Tetragonal SrCaSi from first principles

The starting structure is a calculated one from the Alexandria database (agm002020723).

Structure relaxed by r2SCAN in the program VASP. Also run on that structure: the hybrid HSE06 (VASP). Relaxed separately: PBEsol (VASP) and the machine-learned potential SevenNet-0.

Computing times, on virtual CPUs of a shared Intel Xeon server
Method | k-points | One run
r2SCAN (VASP) | 7×7×5 | not given
r2SCAN (GPAW) | 7×7×5 | 5.4 min on 4 CPUs
PBEsol (VASP) | 7×7×5 | not given
rSCAN (Quantum ESPRESSO) | 7×7×5 | not given
TASK (GPAW) | 7×7×5 | 4.1 min on 4 CPUs
HSE06 (VASP) | 4×4×3 | not given
HSE12 (VASP) | 4×4×3 | not given
SevenNet-0 | n/a | under 1 s on 1 CPU
One run is the wall time to compute the 6-atom cell from scratch, at fixed geometry with those k-points, plus any analysis of its bands, orbitals and charges, which differs between methods.

The crystal is tetragonal (P42/mmc). Its primitive cell in extended XYZ format, in Å:
6
Lattice="5.2456 0 0 0 5.2456 0 0 0 7.4054" pbc="T T T"
Si 0 2.623 0
Si 2.623 0 3.703
Ca 2.623 2.623 1.851
Ca 2.623 2.623 5.554
Sr 0 0 1.851
Sr 0 0 5.554

At 0 K, r2SCAN finds no imaginary vibration at the zone centre.

Property | Method and value
Band gap (eV) | r2SCAN gives 0.35, HSE06 gives 0.62, PBEsol gives 0.05
Formation energy (eV/atom) | r2SCAN gives −0.471, PBEsol gives −0.378, SevenNet-0 gives −0.384
Volume per atom (Å³) | r2SCAN gives 33.96, PBEsol gives 32.90, SevenNet-0 gives 33.51
Bulk modulus (GPa) | PBEsol gives 34, SevenNet-0 gives 33
Harmonic-mean hole mass (m_e) | r2SCAN gives 0.63
Shear modulus (GPa) | PBEsol gives 19, SevenNet-0 gives 12
Debye temperature from elasticity (K) | PBEsol gives 277, SevenNet-0 gives 226
Highest TO phonon at Γ (cm⁻¹) | r2SCAN gives 233, PBEsol gives 226, SevenNet-0 gives 205

In r2SCAN the gap is nearly direct; the valence edge is mainly Si p; the conduction edge is mainly Ca d and Sr d.

A sample of this composition has been made, with a cell that fits Pnma (Liu et al., 2006).